Relaxed structures: MgGeN2

One point defect at a time was put into MgGeN2: N vacancy; Mg vacancy; H interstitial. The perfect cell has 28 atoms. Its lattice was held, and the atoms relaxed.

A neutral N vacancy in MgGeN2 (R-3m), 28-atom cell, relaxed in PBE (VASP):
{"group": "R3", "cell": {"a": 7.916, "c": 15.034}, "sites": [["Ge", "3a", 0, 0, 0.5712], ["Ge", "9b", 0.0485, 0.8091, 0.237], ["Ge", "9b", 0.143, 0.4301, 0.5722], ["Mg", "3a", 0, 0, 0.0728], ["Mg", "9b", 0.0437, 0.807, 0.738], ["Mg", "9b", 0.1364, 0.4214, 0.0713], ["N", "3a", 0, 0, 0.8308], ["N", "9b", 0.0459, 0.8102, 0.4959], ["N", "9b", 0.0488, 0.8135, 0.9808], ["N", "9b", 0.1405, 0.4336, 0.3141], ["N", "9b", 0.1413, 0.4256, 0.8283]]}

A neutral Mg vacancy in MgGeN2 (R-3m), 28-atom cell, spin-polarized, relaxed in PBE (VASP):
{"group": "R-3", "cell": {"a": 7.916, "c": 15.034}, "sites": [["Ge", "3b", 0, 0, 0.5], ["Ge", "18f", 0.0489, 0.8141, 0.1628], ["Mg", "18f", 0.0519, 0.8063, 0.6673], ["N", "6c", 0, 0, 0.2406], ["N", "18f", 0.0444, 0.8091, 0.4244], ["N", "18f", 0.0491, 0.803, 0.9049]]}

A neutral H interstitial in MgGeN2 (R-3m), 28-atom cell, relaxed in PBE (VASP):
29
Lattice="1.4959 -4.3184 5.0113 -2.9919 -3.4547 -5.0113 4.4878 -0.8637 -5.0113" pbc="T T T"
N 1.518 -4.349 -6.21
Ge 0.127 -3.545 -5.249
Ge 1.477 -6.079 -4.984
Ge 3.007 -3.434 -5.005
N 1.466 -7.762 -3.874
N -0.032 -5.21 -3.867
N 2.961 -5.145 -3.899
N 1.504 -2.555 -3.874
N 4.488 -2.584 -3.89
H -0.823 -2.964 -3.813
N -1.719 -2.452 -3.754
Mg -0.032 -6.901 -2.506
Mg 2.932 -6.821 -2.473
Mg -1.54 -4.38 -2.464
Mg 1.448 -4.272 -2.535
Mg 4.451 -4.315 -2.501
Mg 0.002 -1.656 -2.454
Mg 2.986 -1.744 -2.545
N -1.517 -6.052 -1.113
N 1.464 -6.015 -1.145
N 4.471 -6.027 -1.116
N -0.027 -3.435 -1.149
N 2.971 -3.447 -1.127
N 1.471 -0.845 -1.141
Ge 2.96 -5.173 0.022
Ge 5.937 -5.172 0.004
Ge -0.024 -5.141 -0.015
Ge 1.497 -2.584 0.007
N 1.453 -4.314 1.127
